Relaxed structures: Sr3CoIrO6

Biaxial strain was applied to Sr3CoIrO6 in the (0001) plane. Positive strain is tensile. Indices refer to the conventional cell of the ordered crystal (R-3c). The atoms and the rest of the lattice relaxed, so that the only stress is the imposed one.

Sr3CoIrO6 (R-3c), +1.5% biaxial strain in the (0001) plane, spin-polarized, relaxed in PBEsol (VASP):
{"group": "R-3c", "cell": {"a": 9.694, "c": 10.91}, "sites": [["Co", "6a", 0, 0, 0.25], ["Ir", "6b", 0, 0, 0], ["O", "36f", 0.022, 0.1722, 0.3831], ["Sr", "18e", 0, 0.3659, 0.25]]}

Sr3CoIrO6 (R-3c), +3% biaxial strain in the (0001) plane, spin-polarized, relaxed in PBEsol (VASP):
{"group": "R-3c", "cell": {"a": 9.837, "c": 10.825}, "sites": [["Co", "6a", 0, 0, 0.25], ["Ir", "6b", 0, 0, 0], ["O", "36f", 0.0231, 0.172, 0.3835], ["Sr", "18e", 0, 0.3649, 0.25]]}

Sr3CoIrO6 (R-3c), +4.5% biaxial strain in the (0001) plane, spin-polarized, relaxed in PBEsol (VASP):
{"group": "R-3c", "cell": {"a": 9.98, "c": 10.746}, "sites": [["Co", "6a", 0, 0, 0.25], ["Ir", "6b", 0, 0, 0], ["O", "36f", 0.0248, 0.172, 0.384], ["Sr", "18e", 0, 0.3633, 0.25]]}

Sr3CoIrO6 (R-3c), +4.5% biaxial strain in the (0001) plane, other dimensions held, spin-polarized, relaxed in PBEsol (VASP):
{"group": "R-3c", "cell": {"a": 9.98, "c": 11.004}, "sites": [["Co", "6a", 0, 0, 0.25], ["Ir", "6b", 0, 0, 0], ["O", "36f", 0.0225, 0.17, 0.3846], ["Sr", "18e", 0, 0.3609, 0.25]]}
